PtCu6 (C2/m)

The starting structure is that of Cu (Fm-3m), with 1/7 of the Cu replaced by Pt in one ordered arrangement.

How was it computed?
The geometry is from PBE (VASP, 500 eV cutoff) under symmetry constraints. Values from the machine-learned potential PET-OMAD-S follow a separate relaxation.

Computing times, on virtual CPUs of a shared server
Method | k-points | One run
PBE (VASP) | 14×14×5 | not given
r2SCAN (GPAW) | 14×14×5 | 7 min on 8 CPUs
PET-OMAD-S | n/a | under 1 s on 1 CPU
One run is the wall time to compute the 7-atom cell from scratch, at fixed geometry with those k-points, plus any analysis of its bands, orbitals and charges, which differs between methods.

The density of states is a broadened average over interpolated bands, and can be 20% or more from the value at the Fermi level itself.

What does the calculation predict?
Property | PBE | PET-OMAD-S
Formation energy (eV/atom) | −0.057 | −0.059
Volume per atom (Å³) | 12.62 | 11.95
Bulk modulus (GPa) | n/a | 165
Density of states at E_F (states/eV per atom) | 0.33 | n/a
Highest phonon at Γ (cm⁻¹) | n/a | 242

It has no band gap in PBE.

What is known of its stability?
At 0 K, local-orbital PBE in the program SIESTA finds no imaginary vibration at the zone centre.

Where are the atoms?
The crystal is monoclinic (C2/m). Its primitive cell in JSON:
{"lattice_angstrom": [[4.3156, -1.3513, 0.0782], [4.3156, 1.3513, 0.0782], [-0.6438, 0.0, 7.5604]], "species": ["Cu", "Cu", "Cu", "Cu", "Cu", "Cu", "Pt"], "fractional": [[0.5706, 0.5706, 0.7941], [0.1437, 0.1437, 0.069], [0.7166, 0.7166, 0.3489], [0.2834, 0.2834, 0.6511], [0.8563, 0.8563, 0.931], [0.4294, 0.4294, 0.2059], [0.0, 0.0, 0.5]]}